Relaxed structures: Sn3PtS7Te

In Sn3PtS7Te, a fraction x of the Sn atoms was replaced by V. Every composition used one cell of 12 atoms with 3 of these sites, and the atoms and the lattice relaxed.

Sn3PtS7Te (R3m), relaxed in r2SCAN (VASP):
{"group": "R3m", "cell": {"a": 7.578, "c": 17.673}, "sites": [["Pt", "3a", 0, 0, 0.3769], ["S", "3a", 0, 0, 0.6261], ["S", "9b", 0.0342, 0.5171, 0.1231], ["S", "9b", 0.1851, 0.3703, 0.964], ["Sn", "9b", 0.1689, 0.3378, 0.2098], ["Te", "3a", 0, 0, 0.106]]}

VSn2PtS7Te (Cm), spin-polarized, relaxed in PBEsol (VASP):
{"group": "Cm", "cell": {"a": 12.251, "b": 7.641, "c": 6.905, "beta": 122.87}, "sites": [["Pt", "2a", 0.3744, 0, 0.6144], ["S", "2a", 0.1062, 0.5, 0.857], ["S", "2a", 0.1188, 0.5, 0.3588], ["S", "2a", 0.1447, 0, 0.3828], ["S", "4b", 0.3721, 0.2077, 0.8678], ["S", "4b", 0.3757, 0.2194, 0.3653], ["Sn", "4b", 0.123, 0.2538, 0.6226], ["Te", "2a", 0.1198, 0, 0.9335], ["V", "2a", 0.3946, 0, 0.1422]]}

V2SnPtS7Te (Cm), spin-polarized, relaxed in PBEsol (VASP):
{"group": "Cm", "cell": {"a": 11.448, "b": 6.75, "c": 7.28, "beta": 118.99}, "sites": [["Pt", "2a", 0.1066, 0.5, 0.3733], ["S", "2a", 0.3433, 0.5, 0.5497], ["S", "2a", 0.3657, 0, 0.127], ["S", "2a", 0.372, 0, 0.6164], ["S", "4b", 0.104, 0.2357, 0.5978], ["S", "4b", 0.1483, 0.2575, 0.1808], ["Sn", "2a", 0.1288, 0.5, 0.8784], ["Te", "2a", 0.4148, 0.5, 0.1352], ["V", "4b", 0.3822, 0.2126, 0.3814]]}

V3PtS7Te (R3m), spin-polarized, relaxed in PBEsol (VASP):
{"group": "R3m", "cell": {"a": 6.791, "c": 16.215}, "sites": [["Pt", "3a", 0, 0, 0.386], ["S", "3a", 0, 0, 0.6355], ["S", "9b", 0.1768, 0.3535, 0.4639], ["S", "9b", 0.1859, 0.3718, 0.9538], ["Te", "3a", 0, 0, 0.1056], ["V", "9b", 0.192, 0.3841, 0.2065]]}
